Relaxed structures: Ga2Al3As2Sb3

Films of Ga2Al3As2Sb3 with (010) faces were cut to different thicknesses. Each has the bulk's composition, and bare surfaces. Indices refer to the conventional cell of the ordered crystal (Cm). The in-plane lattice was held at the bulk's, and all atoms relaxed.

The (010) surface of Ga2Al3As2Sb3 (Cm), 4.3 Å film, relaxed in PBE (VASP):
20
Lattice="21.3828 -0.0001 0 -0.002 6.0063 0 0 0 15.1367" pbc="T T F"
Sb 8.629 1.743 6.047
Sb 4.191 1.742 6.078
Sb 17.111 1.73 6.201
As 12.843 1.742 6.393
As 21.371 1.748 6.439
Al 6.419 2.745 7.201
Ga 10.782 2.812 7.235
Al 2.04 2.818 7.272
Ga 14.899 2.728 7.366
Al 19.314 2.714 7.398
Al 8.621 5.717 7.739
Ga 4.207 5.731 7.771
Al 17.109 5.748 7.935
Ga 0.089 5.816 7.901
Al 12.73 5.821 7.864
As 2.15 4.745 8.743
As 10.679 4.751 8.697
Sb 6.418 4.733 8.935
Sb 14.881 4.745 9.059
Sb 19.319 4.746 9.09

The (010) surface of Ga2Al3As2Sb3 (Cm), 6.4 Å film, relaxed in PBE (VASP):
30
Lattice="21.3828 -0.0001 0 -0.002 6.0063 0 0 0 17.2733" pbc="T T F"
Sb 17.106 1.432 6.126
Sb 4.144 1.439 6.175
Sb 8.676 1.459 6.181
As 0.041 1.502 6.382
As 12.792 1.524 6.397
Al 6.404 2.687 6.904
Ga 14.893 2.72 6.915
Al 19.338 2.689 6.92
Al 2.01 2.84 6.991
Ga 10.804 2.864 6.987
Ga 4.132 0.236 8.637
Al 8.694 0.238 8.637
Ga 0.113 0.349 8.637
Al 17.122 0.334 8.637
Al 12.712 0.375 8.637
As 2.08 4.714 8.637
Sb 6.408 4.73 8.637
Sb 19.311 4.743 8.637
As 10.744 4.765 8.637
Sb 14.909 4.774 8.637
Al 2.01 2.84 10.282
Ga 10.804 2.864 10.287
Al 6.404 2.687 10.369
Ga 14.893 2.72 10.358
Al 19.338 2.689 10.354
As 0.041 1.502 10.891
As 12.792 1.524 10.877
Sb 4.144 1.439 11.098
Sb 17.106 1.432 11.147
Sb 8.676 1.459 11.092

The (010) surface of Ga2Al3As2Sb3 (Cm), 8.5 Å film, relaxed in PBE (VASP):
40
Lattice="21.3828 -0.0001 0 -0.002 6.0063 0 0 0 19.41" pbc="T T F"
Sb 17.113 1.425 6.112
Sb 4.114 1.468 6.112
Sb 8.696 1.486 6.083
As 0.047 1.488 6.43
As 12.792 1.498 6.405
Al 6.405 2.598 6.947
Ga 14.897 2.639 7.022
Al 19.338 2.615 7.051
Al 2.008 2.791 7.128
Ga 10.81 2.804 7.081
Al 8.685 0.109 8.413
Ga 4.15 0.112 8.453
Al 17.112 0.167 8.507
Ga 0.1 0.244 8.601
Al 12.718 0.263 8.564
Sb 6.414 4.651 8.631
As 2.083 4.674 8.727
As 10.744 4.696 8.687
Sb 14.889 4.668 8.723
Sb 19.317 4.651 8.752
Sb 8.626 1.647 10.658
As 0.053 1.693 10.723
Sb 4.198 1.665 10.687
As 12.775 1.671 10.683
Sb 17.106 1.648 10.779
Ga 10.79 3.247 10.809
Al 2.026 3.266 10.846
Al 6.419 3.17 10.903
Ga 14.841 3.116 10.957
Al 19.375 3.112 10.996
Ga 0.118 5.807 12.329
Al 12.698 5.794 12.282
Ga 4.204 5.642 12.388
Al 8.646 5.618 12.359
Al 17.095 5.601 12.463
As 2.1 4.501 13.005
As 10.738 4.491 12.98
Sb 6.421 4.428 13.298
Sb 14.805 4.471 13.298
Sb 19.386 4.489 13.327
